Relaxed structures: Ti2NbSn

In Ti2NbSn, every Nb atom was replaced by V or W. Each began in the structure of Ti2NbSn, and the atoms and the lattice relaxed within its symmetry.

Ti2NbSn (Cmcm), relaxed in PBEsol (VASP):
{"group": "Cmcm", "cell": {"a": 6.176, "b": 9.624, "c": 4.705}, "sites": [["Nb", "4c", 0, 0.132, 0.25], ["Sn", "4c", 0, 0.343, 0.75], ["Ti", "8g", 0.2496, 0.3985, 0.25]]}

Ti2VSn (Cmcm), relaxed in PBEsol (VASP):
{"group": "Cmcm", "cell": {"a": 6.079, "b": 9.49, "c": 4.569}, "sites": [["Sn", "4c", 0, 0.3413, 0.75], ["Ti", "8g", 0.2445, 0.0992, 0.75], ["V", "4c", 0, 0.1312, 0.25]]}

Ti2WSn (Cmcm), relaxed in PBEsol (VASP):
{"group": "Cmcm", "cell": {"a": 6.253, "b": 9.4, "c": 4.555}, "sites": [["Sn", "4c", 0, 0.3508, 0.75], ["Ti", "8g", 0.2425, 0.1083, 0.75], ["W", "4c", 0, 0.1294, 0.25]]}

Ti2VSn (Cmcm), held on the lattice of Ti2NbSn, relaxed in r2SCAN (VASP):
{"group": "Cmcm", "cell": {"a": 6.239, "b": 9.735, "c": 4.745}, "sites": [["Sn", "4c", 0, 0.3411, 0.75], ["Ti", "8g", 0.2441, 0.099, 0.75], ["V", "4c", 0, 0.1301, 0.25]]}

Ti2VSn (Cmcm), held on the lattice of Ti2NbSn, relaxed in PBEsol (VASP):
{"group": "Cmcm", "cell": {"a": 6.176, "b": 9.624, "c": 4.705}, "sites": [["Sn", "4c", 0, 0.341, 0.75], ["Ti", "8g", 0.2437, 0.0983, 0.75], ["V", "4c", 0, 0.1287, 0.25]]}
